Relaxed structures: Sc2CuS

Films of Sc2CuS were cut with (001) or (110) faces. Each has the bulk's composition, and bare surfaces. Indices refer to the conventional cell of the ordered crystal (Cmcm). The in-plane lattice was held at the bulk's, and all atoms relaxed.

Sc2CuS (Cmcm), relaxed in r2SCAN:
{"group": "Cmcm", "cell": {"a": 3.626, "b": 20.903, "c": 3.744}, "sites": [["Cu", "4c", 0, 0.4601, 0.75], ["S", "4c", 0, 0.1921, 0.75], ["Sc", "4c", 0, 0.0694, 0.75], ["Sc", "4c", 0, 0.3159, 0.75]]}

Sc2CuS (Cmcm), relaxed in r2SCAN+D3(BJ)-ATM:
{"group": "Cmcm", "cell": {"a": 3.61, "b": 20.804, "c": 3.728}, "sites": [["Cu", "4c", 0, 0.46, 0.75], ["S", "4c", 0, 0.1921, 0.75], ["Sc", "4c", 0, 0.0695, 0.75], ["Sc", "4c", 0, 0.316, 0.75]]}

The (001) surface of Sc2CuS (Cmcm), 11.2 Å film, relaxed in r2SCAN:
24
Lattice="10.607 -0.0171 0 -0.6143 3.5744 0 0 0 22.3163" pbc="T T F"
Cu 0.533 1.932 6.425
S 6.005 2.872 6.449
Sc 8.542 3.308 6.59
Sc 3.472 2.437 6.727
Sc 1.395 0.24 8.321
Sc 6.467 1.111 8.299
Cu 9.464 1.626 8.267
S 3.933 0.676 8.41
Cu 0.487 1.924 10.205
Sc 3.476 2.437 10.213
S 6.055 2.881 10.205
Sc 8.591 3.316 10.198
Sc 1.402 0.241 12.118
S 3.937 0.677 12.112
Sc 6.517 1.12 12.103
Cu 9.506 1.634 12.112
S 6.06 2.881 13.906
Cu 0.529 1.931 14.049
Sc 3.526 2.446 14.018
Sc 8.598 3.318 13.996
Sc 6.521 1.121 15.59
Sc 1.451 0.249 15.726
S 3.987 0.685 15.867
Cu 9.46 1.626 15.892

The (001) surface of Sc2CuS (Cmcm), 11.2 Å film, relaxed in PBEsol:
24
Lattice="10.5141 -0.0075 0 -0.6057 3.5247 0 0 0 22.3163" pbc="T T F"
Cu 0.526 1.905 6.439
S 5.956 2.838 6.484
Sc 8.453 3.267 6.619
Sc 3.467 2.41 6.76
Sc 1.386 0.238 8.336
Sc 6.378 1.096 8.333
Cu 9.398 1.615 8.292
S 3.883 0.667 8.434
Cu 0.481 1.897 10.212
Sc 3.492 2.414 10.227
S 6.013 2.848 10.215
Sc 8.503 3.276 10.202
Sc 1.405 0.241 12.115
S 3.896 0.669 12.101
Sc 6.417 1.103 12.089
Cu 9.427 1.62 12.104
S 6.026 2.85 13.882
Cu 0.511 1.902 14.024
Sc 3.531 2.421 13.983
Sc 8.522 3.279 13.98
Sc 6.442 1.107 15.557
Sc 1.455 0.25 15.698
S 3.953 0.679 15.832
Cu 9.382 1.612 15.878

The (001) surface of Sc2CuS (Cmcm), 11.2 Å film, relaxed in r2SCAN+D3(BJ)-ATM:
24
Lattice="10.5576 -0.0168 0 -0.6113 3.5572 0 0 0 22.3163" pbc="T T F"
Cu 0.532 1.923 6.433
S 5.978 2.858 6.456
Sc 8.505 3.293 6.594
Sc 3.452 2.424 6.733
Sc 1.388 0.239 8.331
Sc 6.442 1.107 8.309
Cu 9.417 1.618 8.279
S 3.915 0.673 8.419
Cu 0.489 1.915 10.209
Sc 3.455 2.425 10.219
S 6.026 2.867 10.208
Sc 8.549 3.3 10.204
Sc 1.397 0.24 12.113
S 3.92 0.674 12.109
Sc 6.491 1.116 12.097
Cu 9.458 1.625 12.108
S 6.031 2.868 13.897
Cu 0.529 1.922 14.038
Sc 3.504 2.433 14.007
Sc 8.558 3.302 13.986
Sc 6.494 1.116 15.583
Sc 1.441 0.248 15.722
S 3.969 0.682 15.861
Cu 9.414 1.618 15.883

The (110) surface of Sc2CuS (Cmcm), 10.5 Å film, relaxed in r2SCAN:
24
Lattice="3.7439 0 0 0 10.607 0 0 0 23.0428" pbc="T T F"
Sc 0.936 1.509 6.67
S 0.936 4.021 6.776
Sc 0.936 6.513 7.502
Cu 0.936 9.453 7.748
Cu 2.808 0.497 8.077
Sc 2.808 3.552 8.561
S 2.808 6.056 9.087
Sc 2.808 8.587 9.441
Sc 0.936 0.826 9.996
S 0.936 3.34 10.396
Sc 0.936 5.878 10.857
Cu 0.936 8.879 11.395
Cu 2.808 10.509 11.648
Sc 2.808 2.904 12.186
S 2.808 5.441 12.646
Sc 2.808 7.955 13.047
Sc 0.936 0.194 13.602
S 0.936 2.725 13.956
Sc 0.936 5.23 14.482
Cu 0.936 8.285 14.965
Cu 2.808 9.936 15.295
Sc 2.808 2.268 15.541
S 2.808 4.76 16.266
Sc 2.808 7.272 16.373

The (110) surface of Sc2CuS (Cmcm), 10.5 Å film, relaxed in PBEsol:
24
Lattice="3.7159 0 0 0 10.5141 0 0 0 23.0428" pbc="T T F"
Sc 0.929 1.518 6.729
S 0.929 3.991 6.833
Sc 0.929 6.436 7.559
Cu 0.929 9.374 7.788
Cu 2.787 0.474 8.117
Sc 2.787 3.554 8.614
S 2.787 6.017 9.125
Sc 2.787 8.505 9.473
Sc 0.929 0.833 10.003
S 0.929 3.302 10.41
Sc 0.929 5.79 10.865
Cu 0.929 8.806 11.398
Cu 2.787 10.412 11.645
Sc 2.787 2.915 12.178
S 2.787 5.403 12.633
Sc 2.787 7.871 13.04
Sc 0.929 0.199 13.57
S 0.929 2.687 13.918
Sc 0.929 5.151 14.428
Cu 0.929 8.23 14.926
Cu 2.787 9.845 15.254
Sc 2.787 2.268 15.484
S 2.787 4.713 16.21
Sc 2.787 7.186 16.313

The (110) surface of Sc2CuS (Cmcm), 10.5 Å film, relaxed in r2SCAN+D3(BJ)-ATM:
24
Lattice="3.7283 0 0 0 10.5576 0 0 0 23.0428" pbc="T T F"
Sc 0.932 1.492 6.678
S 0.932 3.997 6.787
Sc 0.932 6.482 7.508
Cu 0.932 9.399 7.756
Cu 2.796 0.492 8.095
Sc 2.796 3.524 8.575
S 2.796 6.024 9.094
Sc 2.796 8.544 9.448
Sc 0.932 0.821 10.007
S 0.932 3.323 10.402
Sc 0.932 5.854 10.861
Cu 0.932 8.836 11.392
Cu 2.796 10.462 11.65
Sc 2.796 2.887 12.182
S 2.796 5.417 12.641
Sc 2.796 7.92 13.035
Sc 0.932 0.196 13.595
S 0.932 2.717 13.949
Sc 0.932 5.216 14.468
Cu 0.932 8.248 14.947
Cu 2.796 9.899 15.287
Sc 2.796 2.258 15.534
S 2.796 4.743 16.256
Sc 2.796 7.248 16.365
